Relaxed structures: BaH2Ni3V2O10

In BaH2Ni3V2O10, one Ni atom in 6 was replaced by Fe, Sb or Au. All runs used one cell of 36 atoms, in which the atoms and the lattice relaxed.

BaH2Ni3V2O10 (R-3m), spin-polarized, not the ground state, relaxed in PBEsol:
{"group": "R-3m", "cell": {"a": 5.802, "c": 20.675}, "sites": [["Ba", "3a", 0, 0, 0], ["H", "6c", 0, 0, 0.2617], ["Ni", "9d", 0, 0.5, 0.5], ["O", "6c", 0, 0, 0.2126], ["O", "6c", 0, 0, 0.3347], ["O", "18h", 0.0025, 0.5013, 0.2251], ["V", "6c", 0, 0, 0.4156]]}

BaH2Ni3V2O10 (R-3m), spin-polarized, not the ground state, relaxed in r2SCAN:
{"group": "R-3m", "cell": {"a": 5.843, "c": 20.948}, "sites": [["Ba", "3a", 0, 0, 0], ["H", "6c", 0, 0, 0.2595], ["Ni", "9d", 0, 0.5, 0.5], ["O", "6c", 0, 0, 0.2124], ["O", "6c", 0, 0, 0.3362], ["O", "18h", 0.0054, 0.5027, 0.2253], ["V", "6c", 0, 0, 0.4157]]}

BaH2Ni3V2O10 (R-3m), spin-polarized, not the ground state, relaxed in HSE06:
{"group": "R-3m", "cell": {"a": 5.882, "c": 20.917}, "sites": [["Ba", "3a", 0, 0, 0], ["H", "6c", 0, 0, 0.2585], ["Ni", "9d", 0, 0.5, 0.5], ["O", "6c", 0, 0, 0.2116], ["O", "6c", 0, 0, 0.3367], ["O", "18h", 0.0092, 0.5046, 0.2264], ["V", "6c", 0, 0, 0.4153]]}

BaH2Ni3V2O10 (R-3m), spin-polarized, not the ground state, relaxed in HISS:
{"group": "R-3m", "cell": {"a": 5.86, "c": 20.864}, "sites": [["Ba", "3a", 0, 0, 0], ["H", "6c", 0, 0, 0.2583], ["Ni", "9d", 0, 0.5, 0.5], ["O", "6c", 0, 0, 0.2117], ["O", "6c", 0, 0, 0.3371], ["O", "18h", 0.0102, 0.5051, 0.2264], ["V", "6c", 0, 0, 0.4152]]}

Fe substituting for Ni in BaH2Ni3V2O10 (R-3m), 1 in 6, spin-polarized, not the ground state, relaxed in PBEsol:
{"group": "C2/m", "cell": {"a": 10.035, "b": 5.822, "c": 14.217, "beta": 103.64}, "sites": [["Ba", "4i", 0.2317, 0.5, 0.7479], ["Fe", "2a", 0, 0, 0], ["H", "4i", 0.1172, 0.5, 0.3582], ["H", "4i", 0.1243, 0, 0.8541], ["Ni", "2d", 0, 0.5, 0.5], ["Ni", "4e", 0.25, 0.25, 0], ["Ni", "4f", 0.25, 0.25, 0.5], ["O", "4i", 0.0619, 0.5, 0.2487], ["O", "4i", 0.0999, 0, 0.7478], ["O", "4i", 0.1356, 0, 0.4078], ["O", "4i", 0.1363, 0.5, 0.9178], ["O", "4i", 0.1431, 0, 0.9282], ["O", "4i", 0.1451, 0.5, 0.4314], ["O", "8j", 0.1098, 0.247, 0.5852], ["O", "8j", 0.1129, 0.251, 0.092], ["V", "4i", 0.0407, 0.5, 0.1283], ["V", "4i", 0.0434, 0, 0.6267]]}

Fe substituting for Ni in BaH2Ni3V2O10 (R-3m), 1 in 6, spin-polarized, not the ground state, relaxed in r2SCAN:
{"group": "C2/m", "cell": {"a": 10.099, "b": 5.882, "c": 14.358, "beta": 103.41}, "sites": [["Ba", "4i", 0.2342, 0, 0.2494], ["Fe", "2d", 0, 0.5, 0.5], ["H", "4i", 0.1192, 0, 0.8611], ["H", "4i", 0.1238, 0.5, 0.3584], ["Ni", "2a", 0, 0, 0], ["Ni", "4e", 0.25, 0.25, 0], ["Ni", "4f", 0.25, 0.25, 0.5], ["O", "4i", 0.0638, 0, 0.7465], ["O", "4i", 0.0928, 0.5, 0.2453], ["O", "4i", 0.1336, 0, 0.418], ["O", "4i", 0.135, 0.5, 0.909], ["O", "4i", 0.1428, 0.5, 0.4293], ["O", "4i", 0.1453, 0, 0.9317], ["O", "8j", 0.1092, 0.2552, 0.0861], ["O", "8j", 0.1171, 0.2436, 0.5932], ["V", "4i", 0.0423, 0.5, 0.1262], ["V", "4i", 0.043, 0, 0.6277]]}

Fe substituting for Ni in BaH2Ni3V2O10 (R-3m), 1 in 6, spin-polarized, not the ground state, relaxed in HSE06:
{"group": "C2/m", "cell": {"a": 10.168, "b": 5.926, "c": 14.357, "beta": 103.53}, "sites": [["Ba", "4i", 0.2328, 0.5, 0.7494], ["Fe", "2a", 0, 0, 0], ["H", "4i", 0.1196, 0.5, 0.3628], ["H", "4i", 0.1247, 0, 0.8602], ["Ni", "2d", 0, 0.5, 0.5], ["Ni", "4e", 0.25, 0.25, 0], ["Ni", "4f", 0.25, 0.25, 0.5], ["O", "4i", 0.0625, 0.5, 0.2461], ["O", "4i", 0.0917, 0, 0.7443], ["O", "4i", 0.1315, 0.5, 0.9169], ["O", "4i", 0.1323, 0, 0.4076], ["O", "4i", 0.1441, 0, 0.9305], ["O", "4i", 0.1456, 0.5, 0.4329], ["O", "8j", 0.1089, 0.242, 0.5876], ["O", "8j", 0.1161, 0.26, 0.0954], ["V", "4i", 0.0426, 0, 0.6266], ["V", "4i", 0.0427, 0.5, 0.1288]]}

Fe substituting for Ni in BaH2Ni3V2O10 (R-3m), 1 in 6, spin-polarized, not the ground state, relaxed in HISS:
{"group": "C2/m", "cell": {"a": 10.135, "b": 5.903, "c": 14.321, "beta": 103.49}, "sites": [["Ba", "4i", 0.2333, 0, 0.2493], ["Fe", "2d", 0, 0.5, 0.5], ["H", "4i", 0.1198, 0, 0.8631], ["H", "4i", 0.1252, 0.5, 0.3605], ["Ni", "2a", 0, 0, 0], ["Ni", "4e", 0.25, 0.25, 0], ["Ni", "4f", 0.25, 0.25, 0.5], ["O", "4i", 0.0623, 0, 0.7455], ["O", "4i", 0.0915, 0.5, 0.2436], ["O", "4i", 0.1308, 0, 0.4169], ["O", "4i", 0.1319, 0.5, 0.9076], ["O", "4i", 0.1445, 0.5, 0.4304], ["O", "4i", 0.1456, 0, 0.9328], ["O", "8j", 0.1086, 0.2587, 0.0875], ["O", "8j", 0.116, 0.2393, 0.5955], ["V", "4i", 0.0425, 0.5, 0.1266], ["V", "4i", 0.0428, 0, 0.6289]]}

Sb substituting for Ni in BaH2Ni3V2O10 (R-3m), 1 in 6, spin-polarized, not the ground state, relaxed in PBEsol:
{"group": "C2/m", "cell": {"a": 10.397, "b": 5.821, "c": 14.088, "beta": 100.68}, "sites": [["Ba", "4i", 0.2498, 0.5, 0.7367], ["H", "4i", 0.0845, 0, 0.8175], ["H", "4i", 0.1435, 0.5, 0.3624], ["Ni", "2d", 0, 0.5, 0.5], ["Ni", "4e", 0.25, 0.25, 0], ["Ni", "4f", 0.25, 0.25, 0.5], ["O", "4i", 0.021, 0, 0.7527], ["O", "4i", 0.0791, 0.5, 0.8523], ["O", "4i", 0.1348, 0, 0.4218], ["O", "4i", 0.1481, 0.5, 0.4342], ["O", "4i", 0.1485, 0, 0.9294], ["O", "4i", 0.1725, 0.5, 0.2536], ["O", "8j", 0.1042, 0.2437, 0.5918], ["O", "8j", 0.1155, 0.2409, 0.0829], ["Sb", "2a", 0, 0, 0], ["V", "4i", 0.0304, 0, 0.6269], ["V", "4i", 0.0775, 0.5, 0.1433]]}

Au substituting for Ni in BaH2Ni3V2O10 (R-3m), 1 in 6, spin-polarized, not the ground state, relaxed in PBEsol:
36
Lattice="-0.0454 -5.9474 0.0719 -5.0427 2.9344 0.0124 1.8033 -2.7939 -13.6812" pbc="T T T"
H -1.651 -2.826 -12.244
V 0.103 -5.717 -12.037
O 1.121 -7.061 -11.807
O 1.02 -4.269 -11.576
O -1.455 -5.852 -11.218
O -1.682 -2.894 -11.205
Ni -2.469 -4.355 -10.199
Au 0.075 -2.849 -10.241
Ni -2.446 -1.382 -10.235
O -3.21 0.131 -9.264
O -3.483 -2.858 -9.18
O -0.869 -1.429 -8.907
O -1.015 -4.584 -8.603
V 0.002 -5.927 -8.373
H -3.241 0.063 -8.226
O -3.24 -0.181 -6.785
O 0.401 -6.087 -6.749
Ba -1.905 -2.84 -6.748
H 0.047 -5.946 -5.282
V -3.362 0.001 -5.119
O -2.574 -4.483 -4.559
O 0 -2.933 -4.637
O -2.566 -1.419 -4.486
O -0.041 -5.914 -4.269
Ni -0.849 -4.425 -3.365
Ni -3.37 -2.958 -3.358
Ni -0.826 -1.452 -3.4
O -1.657 -2.936 -2.46
O -4.129 1.45 -2.303
O -4.167 -1.433 -2.157
O -1.653 0.029 -2.164
V -3.333 0.03 -1.67
H -1.745 -2.905 -1.447
Ba -4.836 -3.077 0.032
O -2.099 -2.764 0.02
O -3.455 0.212 -0.004

Au substituting for Ni in BaH2Ni3V2O10 (R-3m), 1 in 6, spin-polarized, not the ground state, relaxed in r2SCAN:
36
Lattice="-0.0332 -5.99 0.0607 -5.0717 2.9661 0.0206 1.8225 -2.8465 -13.9086" pbc="T T T"
O -0.26 -5.67 -13.856
H -1.633 -2.88 -12.391
V 0.128 -5.79 -12.237
O 1.131 -7.145 -11.988
O 1.06 -4.355 -11.807
O -1.427 -5.901 -11.404
O -1.679 -2.917 -11.391
Ni -2.467 -4.403 -10.372
Au 0.086 -2.891 -10.412
Ni -2.45 -1.408 -10.402
O -3.221 0.101 -9.413
O -3.507 -2.904 -9.339
O -0.889 -1.426 -9.018
O -0.993 -4.627 -8.776
V 0.01 -5.981 -8.527
H -3.267 0.065 -8.414
O 0.398 -6.102 -6.908
Ba -1.877 -2.892 -6.858
O -3.28 -0.13 -6.856
H 0.042 -5.983 -5.333
V -3.374 0 -5.196
O 0.023 -2.964 -4.715
O -2.582 -4.529 -4.636
O -2.573 -1.428 -4.589
O -0.027 -5.963 -4.349
Ni -0.826 -1.468 -3.458
Ni -0.842 -4.463 -3.428
Ni -3.378 -2.98 -3.417
O -1.657 -2.962 -2.507
O -4.15 1.459 -2.306
O -4.175 -1.43 -2.199
O -1.674 0.028 -2.201
V -3.349 0.03 -1.7
H -1.726 -2.943 -1.522
Ba -4.879 -3.067 0.024
O -3.444 0.161 -0.039
